Crystal record: MnFe3Pt2Al6 (I4mm)

MnFe3Pt2Al6 was built from Fe2PtAl3 (P4/mmm) by replacing 25% of the Fe by Mn in an ordered pattern.

The DFT code relaxed the cell in PBEsol, with the DFT code's soft PAW datasets, plane waves to 420 eV, Gaussian smearing of 0.1 eV. A copy was also relaxed with the machine-learned potential PET-OMat-S.

Computing times, on virtual CPUs of a shared AMD EPYC server
Method | k-points | One run
PBEsol | 8×8×8 | 2.3 min on 1 CPU
r2SCAN | 8×8×8 | 3.3 min on 1 CPU
PET-OMat-S | n/a | under 1 s on 1 CPU
PBEsol+DMFT (w2dynamics) | 8×8×8 | not given
One run is the wall time to compute the 12-atom cell from scratch, at fixed geometry with those k-points, plus any analysis of its bands, orbitals and charges, which differs between methods. DMFT's k-points and times are for primitive cells, which can have fewer atoms, and one run covers its bands and all the iterations of its loop.

The formation energy's elemental references include antiferromagnetic fcc Mn. Bulk MnFe3Pt2Al6 was computed with parallel spins. At its relaxed geometry under PBEsol, the lower of two antiparallel starts ends within 15 meV per magnetic atom, so the true order is left open.

{"space_group": "I4mm (No. 107)", "abc_angstrom": [4.155, 4.155, 17.318], "angles": [90, 90, 90], "sites": [["Al", "4b", 0, 0.5, 0.2519], ["Al", "4b", 0, 0.5, 0.0928], ["Al", "4b", 0, 0.5, 0.4055], ["Mn", "2a", 0, 0, 0.1721], ["Fe", "2a", 0, 0, 0.6687], ["Fe", "2a", 0, 0, 0.3285], ["Fe", "2a", 0, 0, 0.8315], ["Pt", "2a", 0, 0, 0.0003], ["Pt", "2a", 0, 0, 0.4987]]}

Formation energy (eV/atom): PBEsol gives −0.556, PET-OMat-S gives −0.547
Spin moment per atom (μB): PBEsol gives 0.20
Volume per atom (Å³): PBEsol gives 12.46, PET-OMat-S gives 12.81
Bulk modulus (GPa): PET-OMat-S gives 169

It has no band gap in PBEsol, and the states at the Fermi level are mainly Fe d and Mn d. The hybrid HSE06 in a DFT program has no result, as its electronic state failed the program's own checks. Dynamical mean-field theory (PBEsol+DMFT in w2dynamics; U = 6.6 eV and J = 0.82 eV on Fe d; U = 6 eV and J = 0.76 eV on Mn d) describes the paramagnet at 600 K. Such results depend on U and J. The paramagnet is a metal whose quasiparticles are damped, so its mass enhancement is rough. It has a mass enhancement of 2.6 and unscreened d moments of up to 1.9 μB.

At 0 K, PET-OMat-S finds it unstable, with imaginary vibration in a supercell of 48 atoms (down to 63i cm⁻¹). Its PBEsol energy of mixing from Fe2PtAl3 and Mn2PtAl3 in the P4/mmm structure is +5 meV/atom.